Orthorhombic NbSe2F from first principles

This crystal was built from NbO2F (Amm2) by replacing O by Se.

PBEsol: plane-wave DFT (GPAW), gave the structure
PBE0: hybrid DFT (VASP), at the PBEsol geometry
SevenNet-0: machine-learned potential, relaxed for itself

Computing times, on virtual CPUs of a shared server
Method | k-points | One run
PBEsol (GPAW) | 6×4×4 | 2.7 min on 2 CPUs
r2SCAN (VASP) | 6×4×4 | not given
PBE0 (VASP) | 3×2×2 | not given
SevenNet-0 | n/a | under 1 s on 1 CPU
One run is the wall time to compute the 8-atom cell from scratch, at fixed geometry with those k-points, plus any analysis of its bands, orbitals and charges, which differs between methods.

The cell's proportions changed by 24% as it relaxed. A machine-learned potential finds that this structure, once disturbed, distorts and gains at least 59 meV per atom. A review of the runs doubts the band gap from PBE0 (VASP), as the run may have ended in a false, metastable or unconverged electronic or spin state.

The crystal is orthorhombic (Amm2). Its primitive cell in POSCAR format:
NbSe2F
1.0
4.1017 0 0
0 4.9495 5.2067
0 -4.9495 5.2067
Se F Nb
4 2 2
Direct
0.5 0.082 0.082
0 0.7292 0.7292
0 0.7346 0.2431
0 0.2431 0.7346
0.5 0.4782 0.4782
0 0.2997 0.2997
0 0.4785 0.4785
0 0.9547 0.9547

Property | Method and value
Band gap (eV) | PBEsol gives 0.00, PBE0 gives 0.58
Formation energy (eV/atom) | PBEsol gives −1.097, SevenNet-0 gives −1.179
Volume per atom (Å³) | PBEsol gives 26.43, SevenNet-0 gives 27.78

It has no band gap in PBEsol.

At 0 K, SevenNet-0 finds it unstable, with imaginary vibration at the zone centre (down to 49i cm⁻¹).